Relaxed structures: NbMoAs4

Films of NbMoAs4 with (100) faces were cut to different thicknesses. Each has the bulk's composition, and bare surfaces. Indices refer to the conventional cell of the ordered crystal (C2/m). On the tetragonal axes of the simpler crystal in which Mo and Nb aren't told apart, (100) is of the type {001}. The in-plane lattice was held at the bulk's, and all atoms relaxed.

NbMoAs4 (C2/m), relaxed in PBE (VASP):
{"group": "C2/m", "cell": {"a": 9.182, "b": 3.417, "c": 6.837, "beta": 111.74}, "sites": [["As", "4i", 0.1619, 0.5, 0.8334], ["As", "4i", 0.1626, 0.5, 0.3289], ["Mo", "2a", 0, 0, 0], ["Nb", "2c", 0, 0, 0.5]]}

The (100) surface of NbMoAs4 (C2/m), 4.2 Å film, relaxed in PBE (VASP):
6
Lattice="6.8358 0 0 0 3.4171 0 0 0 15.7533" pbc="T T F"
As 3.476 0 6.584
As 6.792 0 6.584
Nb 1.716 1.709 7.877
Mo 5.134 1.709 7.877
As 3.476 0 9.169
As 6.792 0 9.169

The (100) surface of NbMoAs4 (C2/m), 8.4 Å film, relaxed in PBE (VASP):
12
Lattice="6.8358 0 0 0 3.4171 0 0 0 19.9614" pbc="T T F"
As 3.516 0 6.443
As 6.739 0 6.456
Nb 1.722 1.709 7.925
Mo 5.136 1.709 7.963
As 0 0 9.181
As 3.434 0 9.155
As 1.73 1.709 10.78
As 5.132 1.709 10.807
Nb 0.008 0 12.037
Mo 3.43 0 11.998
As 1.827 1.709 13.506
As 5.05 1.709 13.519

The (100) surface of NbMoAs4 (C2/m), 12.6 Å film, relaxed in PBE (VASP):
18
Lattice="6.8358 0 0 0 3.4171 0 0 0 24.1695" pbc="T T F"
As 3.48 0 6.404
As 6.778 0 6.413
Nb 1.711 1.709 7.897
Mo 5.153 1.709 7.966
As 0.004 0 9.145
As 3.441 0 9.081
As 1.747 1.709 10.693
As 5.12 1.709 10.703
Nb 0.014 0 12.085
Mo 3.432 0 12.085
As 1.745 1.709 13.466
As 5.117 1.709 13.476
As 0.024 0 15.024
As 3.423 0 15.089
Mo 1.711 1.709 16.204
Nb 5.153 1.709 16.273
As 0.086 0 17.756
As 3.384 0 17.765

The (100) surface of NbMoAs4 (C2/m), 16.8 Å film, relaxed in PBE (VASP):
24
Lattice="6.8358 0 0 0 3.4171 0 0 0 28.3776" pbc="T T F"
As 3.49 0 6.366
As 6.786 0 6.37
Nb 1.695 1.709 7.858
Mo 5.184 1.709 7.922
As 3.45 0 8.995
As 0.011 0 9.119
As 1.76 1.709 10.658
As 5.115 1.709 10.664
Nb 0.015 0 12.053
Mo 3.421 0 12.105
As 1.741 1.709 13.427
As 5.131 1.709 13.434
As 0.031 0 14.944
As 3.421 0 14.951
Mo 1.741 1.709 16.272
Nb 5.148 1.709 16.325
As 0.047 0 17.714
As 3.403 0 17.72
As 5.151 1.709 19.258
As 1.713 1.709 19.382
Nb 3.468 0 20.519
Mo 6.814 0 20.455
As 1.673 1.709 22.012
As 5.212 1.709 22.007
